Relaxed structures: W2Mo2SeTe7

In W2Mo2SeTe7, every Mo atom was replaced by Ti, V, Hf or Re. Each began in the structure of W2Mo2SeTe7, and the atoms and the lattice relaxed within its symmetry.

W2Ti2SeTe7 (P3m1), relaxed in rev-vdW-DF2 (VASP):
{"group": "P3m1", "cell": {"a": 3.575, "c": 27.734}, "sites": [["Se", "1a", 0, 0, 0.0625], ["Te", "1a", 0, 0, 0.1849], ["Te", "1a", 0, 0, 0.5592], ["Te", "1a", 0, 0, 0.6915], ["Te", "1c", "2/3", "1/3", 0.3078], ["Te", "1c", "2/3", "1/3", 0.4381], ["Te", "1c", "2/3", "1/3", 0.8133], ["Te", "1c", "2/3", "1/3", 0.9457], ["Ti", "1a", 0, 0, 0.8794], ["Ti", "1c", "2/3", "1/3", 0.6254], ["W", "1a", 0, 0, 0.3729], ["W", "1c", "2/3", "1/3", 0.1192]]}

W2V2SeTe7 (P3m1), held on the lattice of W2Mo2SeTe7, spin-polarized, relaxed in rev-vdW-DF2 (VASP):
{"group": "P3m1", "cell": {"a": 3.505, "c": 27.949}, "sites": [["Se", "1a", 0, 0, 0.0598], ["Te", "1a", 0, 0, 0.1833], ["Te", "1a", 0, 0, 0.5645], ["Te", "1a", 0, 0, 0.6912], ["Te", "1c", "2/3", "1/3", 0.3085], ["Te", "1c", "2/3", "1/3", 0.44], ["Te", "1c", "2/3", "1/3", 0.8145], ["Te", "1c", "2/3", "1/3", 0.9412], ["V", "1a", 0, 0, 0.8778], ["V", "1c", "2/3", "1/3", 0.6279], ["W", "1a", 0, 0, 0.3742], ["W", "1c", "2/3", "1/3", 0.1171]]}
